Relaxed structures: Ta5Mo4

Films of Ta5Mo4 were cut with (100), (110) or (101) faces. Each has the bulk's composition, and bare surfaces. Indices refer to the conventional cell of the ordered crystal (I4/mmm). On the cubic axes of the simpler crystal in which Mo and Ta aren't told apart, (100) is of the type {100}, (110) is of the type {110} and (101) is of the type {310}. The in-plane lattice was held at the bulk's, and all atoms relaxed.

The (110) surface of Ta5Mo4 (I4/mmm), 13.6 Å film, relaxed in r2SCAN:
18
Lattice="3.2136 0 0 -1.6068 6.8641 0 0 0 24.4115" pbc="T T F"
Mo 0 0 6.556
Ta 1.607 2.204 6.574
Ta 0 4.66 6.574
Ta 1.607 0 8.787
Mo 0 2.322 8.757
Mo 1.607 4.542 8.757
Ta 1.607 2.238 11.016
Ta 0 4.626 11.016
Mo 0 0 11.092
Mo 1.607 0 13.32
Ta 0 2.238 13.396
Ta 1.607 4.626 13.396
Ta 0 0 15.625
Mo 1.607 2.322 15.655
Mo 0 4.542 15.655
Ta 0 2.204 17.838
Ta 1.607 4.66 17.838
Mo 1.607 0 17.855

The (110) surface of Ta5Mo4 (I4/mmm), 13.6 Å film, relaxed in PBEsol:
18
Lattice="3.1949 0 0 -1.5974 6.8144 0 0 0 24.4115" pbc="T T F"
Mo 0 0 6.612
Ta 1.597 2.202 6.602
Ta 0 4.613 6.602
Ta 1.597 0 8.81
Mo 0 2.305 8.781
Mo 1.597 4.51 8.781
Ta 1.597 2.228 11.03
Ta 0 4.586 11.03
Mo 0 0 11.096
Mo 1.597 0 13.315
Ta 0 2.228 13.381
Ta 1.597 4.586 13.381
Ta 0 0 15.601
Mo 1.597 2.305 15.63
Mo 0 4.51 15.63
Mo 1.597 0 17.8
Ta 0 2.202 17.81
Ta 1.597 4.613 17.81

The (101) surface of Ta5Mo4 (I4/mmm), 12.1 Å film, relaxed in r2SCAN:
36
Lattice="7.0497 0.0005 0 -0.3667 7.0401 0 0 0 24.1074" pbc="T T F"
Mo 1.951 0.562 6.658
Ta 4.235 2.672 6.655
Mo 6.224 5.064 6.658
Ta 1.511 2.947 7.446
Ta 3.818 5.378 7.446
Ta 6.385 0.632 7.461
Ta 1.084 5.663 8.45
Mo 3.718 0.911 8.469
Mo 5.966 3.281 8.469
Mo 1.161 1.166 9.523
Ta 3.407 3.458 9.509
Mo 5.579 5.82 9.523
Ta 5.593 1.384 10.541
Ta 0.721 3.689 10.529
Ta 3.037 6.129 10.529
Mo 2.96 1.619 11.529
Mo 5.221 4 11.529
Ta 0.345 6.364 11.527
Mo 0.418 1.867 12.579
Ta 2.666 4.162 12.581
Mo 4.84 6.526 12.579
Ta 4.835 2.103 13.566
Ta -0.026 4.397 13.578
Ta 2.29 6.837 13.578
Ta 7.021 0.028 14.598
Mo 2.216 2.32 14.584
Mo 4.482 4.706 14.584
Mo 4.461 0.206 15.639
Mo 6.71 2.575 15.639
Ta 1.927 4.863 15.658
Ta 4.043 2.855 16.646
Ta 1.867 0.539 16.662
Ta 6.242 5.149 16.662
Mo 1.427 2.924 17.449
Mo 3.837 5.463 17.449
Ta 6.192 0.814 17.452

The (101) surface of Ta5Mo4 (I4/mmm), 12.1 Å film, relaxed in PBEsol:
36
Lattice="6.9992 0 0 -0.3646 6.9897 0 0 0 24.1074" pbc="T T F"
Mo 1.918 0.556 6.699
Ta 4.198 2.659 6.677
Mo 6.179 5.046 6.699
Ta 6.329 0.636 7.486
Ta 1.496 2.94 7.469
Ta 3.777 5.342 7.469
Mo 3.692 0.908 8.5
Mo 5.92 3.255 8.5
Ta 1.081 5.618 8.474
Mo 1.151 1.158 9.537
Ta 3.38 3.436 9.521
Mo 5.538 5.78 9.537
Ta 5.551 1.374 10.549
Ta 0.72 3.669 10.539
Ta 3.008 6.079 10.539
Mo 2.942 1.609 11.538
Mo 5.181 3.968 11.538
Ta 0.347 6.314 11.532
Mo 0.411 1.852 12.569
Ta 2.642 4.136 12.576
Mo 4.806 6.483 12.569
Ta 4.801 2.086 13.558
Ta -0.02 4.371 13.569
Ta 2.268 6.782 13.569
Ta 6.973 0.025 14.586
Mo 2.202 2.303 14.57
Mo 4.45 4.671 14.57
Mo 4.432 0.206 15.607
Mo 6.66 2.553 15.607
Ta 1.908 4.832 15.633
Ta 1.857 0.521 16.638
Ta 4.023 2.825 16.622
Ta 6.211 5.108 16.638
Ta 6.154 0.802 17.43
Mo 1.436 2.905 17.408
Mo 3.808 5.405 17.408
